Computed properties of MoNbSi (P3m1)

This crystal was derived from TaNbSi (P3m1; itself made from Ta2C by substitution) by replacing Ta by Mo.

We optimised the atoms and lattice with plane-wave PBEsol, keeping the symmetry. For comparison we relaxed it with the machine-learned potential MACE-MPA-0.

Computing times, on virtual CPUs of a shared Intel Xeon (Granite Rapids) server
Method | k-points | One run
PBEsol | 13×13×7 | 22 s on 1 CPU
r2SCAN | 13×13×7 | 39 s on 1 CPU
MACE-MPA-0 | n/a | under 1 s on 1 CPU
One run is the wall time to compute the 3-atom cell from scratch, at fixed geometry with those k-points, plus any analysis of its bands, orbitals and charges, which differs between methods.

A machine-learned potential finds that this structure, once disturbed, distorts and gains at least 228 meV per atom. The plasma energy is the unscreened one, from the bands' slopes on the Fermi surface, which was sampled on a fine grid of its own, and not on the k-mesh. It is not the plasmon's energy, which is shifted by transitions between bands. Among metals that have been measured, Drude fits to optical data mostly come within 10% of such values for simple and noble metals. They are up to about 40% lower for transition metals and their compounds, and lower still for strongly correlated ones. The mean over directions is a root mean square. The product ρλ of resistivity and mean free path follows from the Fermi surface alone, which was sampled on a fine grid of its own, and not on the k-mesh. It assumes one mean free path λ for all electrons, and gives neither ρ nor λ by itself. The smaller it is, the less resistivity a thin film's or wire's surfaces add. As a guide to real films it is rough: among metals that have been measured, fits to resistivity against thickness match it for some, and are larger for most, at times tenfold. The mean over directions is a harmonic one.

The crystal is trigonal (P3m1). Its primitive cell in extended XYZ format, in Å:
3
Lattice="3.19 0 0 -1.595 2.7626 0 0 0 5.4931" pbc="T T T"
Si 0 0 0.055
Nb 1.595 0.921 3.706
Mo 0 1.842 1.733

Formation energy (eV/atom): PBEsol gives 0.047, MACE-MPA-0 gives 0.060
Volume per atom (Å³): PBEsol gives 16.14, MACE-MPA-0 gives 16.11
Drude plasma energy (mean over directions), in eV: PBEsol gives 5.99
Resistivity times mean free path, ρλ (mean over directions), in 10⁻¹⁶ Ω m²: PBEsol gives 8.2

It has no band gap in PBEsol, and the states at the Fermi level are mainly Nb d and Mo d.

At 0 K, PBEsol finds no imaginary vibration at the zone centre, though MACE-MPA-0 finds almost no stiffness against one strain. In PBEsol it is unstable against its elements.